Relaxed structures: In4PAsSb2

One point defect at a time was put into In4PAsSb2: P vacancy; As-on-P antisite; In-on-Sb antisite. The perfect cell has 32 atoms. Its lattice was held, and the atoms relaxed.

A neutral P vacancy in In4PAsSb2 (P-4m2), 32-atom cell, relaxed in r2SCAN:
{"group": "I-4m2", "cell": {"a": 8.885, "c": 25.156}, "sites": [["As", "2c", 0, 0.5, 0.25], ["As", "2d", 0, 0.5, 0.75], ["As", "4e", 0, 0, 0.2534], ["In", "8i", 0, 0.2413, 0.0465], ["In", "8i", 0, 0.247, 0.8087], ["In", "8i", 0, 0.2485, 0.557], ["In", "8i", 0, 0.2556, 0.3119], ["P", "2b", 0, 0, 0.5], ["P", "4f", 0, 0.5, 0.503], ["Sb", "16j", 0.242, 0.2464, 0.1209]]}

A neutral P vacancy in In4PAsSb2 (P-4m2), 32-atom cell, relaxed in PBEsol:
{"group": "I-4m2", "cell": {"a": 8.841, "c": 25.011}, "sites": [["As", "2c", 0, 0.5, 0.25], ["As", "2d", 0, 0.5, 0.75], ["As", "4e", 0, 0, 0.2547], ["In", "8i", 0, 0.2351, 0.0438], ["In", "8i", 0, 0.246, 0.8084], ["In", "8i", 0, 0.2491, 0.5571], ["In", "8i", 0, 0.2573, 0.3129], ["P", "2b", 0, 0, 0.5], ["P", "4f", 0, 0.5, 0.5028], ["Sb", "16j", 0.2394, 0.245, 0.1202]]}

A neutral As-on-P antisite in In4PAsSb2 (P-4m2), 32-atom cell, relaxed in r2SCAN:
{"group": "I-4m2", "cell": {"a": 8.885, "c": 25.156}, "sites": [["As", "2a", 0, 0, 0], ["As", "2c", 0, 0.5, 0.25], ["As", "2d", 0, 0.5, 0.75], ["As", "4e", 0, 0, 0.249], ["In", "8i", 0, 0.2486, 0.3085], ["In", "8i", 0, 0.2495, 0.5553], ["In", "8i", 0, 0.2507, 0.8096], ["In", "8i", 0, 0.2555, 0.0568], ["P", "2b", 0, 0, 0.5], ["P", "4f", 0, 0.5, 0.5002], ["Sb", "16j", 0.2487, 0.2488, 0.6235]]}

A neutral As-on-P antisite in In4PAsSb2 (P-4m2), 32-atom cell, relaxed in PBEsol:
{"group": "I-4m2", "cell": {"a": 8.841, "c": 25.011}, "sites": [["As", "2a", 0, 0, 0], ["As", "2c", 0, 0.5, 0.25], ["As", "2d", 0, 0.5, 0.75], ["As", "4e", 0, 0, 0.2489], ["In", "8i", 0, 0.2485, 0.3085], ["In", "8i", 0, 0.2495, 0.5551], ["In", "8i", 0, 0.2508, 0.8097], ["In", "8i", 0, 0.2558, 0.0567], ["P", "2b", 0, 0, 0.5], ["P", "4f", 0, 0.5, 0.5003], ["Sb", "16j", 0.2486, 0.2487, 0.6234]]}

A neutral In-on-Sb antisite in In4PAsSb2 (P-4m2), 32-atom cell, relaxed in r2SCAN:
32
Lattice="0 8.8848 0 -8.8848 0 0 4.4424 4.4424 12.5782" pbc="T T T"
P -6.688 2.204 0.023
P -2.196 2.204 0.023
P -6.688 6.681 0.023
P -2.196 6.681 0.023
In -6.689 4.442 1.379
In -2.196 4.442 1.379
In -6.691 8.885 1.427
In -2.193 8.885 1.427
Sb -4.442 4.442 3.032
Sb 0 4.442 3.099
Sb -4.442 8.885 3.092
Sb 0 8.885 3.155
In -4.442 2.248 4.753
In 0 2.243 4.816
In -4.442 6.637 4.753
In 0 6.642 4.816
As -6.641 2.243 6.267
As -2.244 2.243 6.267
As -6.641 6.642 6.267
As -2.244 6.642 6.267
In -2.167 8.885 7.713
In 2.167 8.885 7.713
In -2.214 4.442 7.79
In 2.214 4.442 7.79
Sb -4.442 4.442 9.482
Sb 0 4.442 9.518
Sb -4.442 8.885 9.451
In 0 8.885 9.48
In -4.442 6.667 11.178
In -4.442 11.103 11.178
In 0 6.723 11.256
In 0 11.047 11.256

A neutral In-on-Sb antisite in In4PAsSb2 (P-4m2), 32-atom cell, relaxed in PBEsol:
32
Lattice="0 8.8412 0 -8.8412 0 0 4.4206 4.4206 12.5055" pbc="T T T"
P -6.655 2.193 0.02
P -2.186 2.193 0.02
P -6.655 6.648 0.02
P -2.186 6.648 0.02
In -6.656 4.421 1.364
In -2.185 4.421 1.364
In -6.659 8.841 1.413
In -2.182 8.841 1.413
Sb -4.421 4.421 3.009
Sb 0 4.421 3.079
Sb -4.421 8.841 3.07
Sb 0 8.841 3.136
In -4.421 2.238 4.724
In -4.421 6.604 4.724
In 0 2.233 4.79
In 0 6.608 4.79
As -6.608 2.231 6.234
As -2.233 2.231 6.234
As -6.608 6.61 6.234
As -2.233 6.61 6.234
In -2.201 4.421 7.748
In 2.201 4.421 7.748
In -2.158 8.841 7.672
In 2.158 8.841 7.672
Sb -4.421 4.421 9.429
Sb -4.421 8.841 9.397
In 0 8.841 9.429
Sb 0 4.421 9.469
In -4.421 6.635 11.117
In -4.421 11.048 11.117
In 0 6.689 11.195
In 0 10.994 11.195
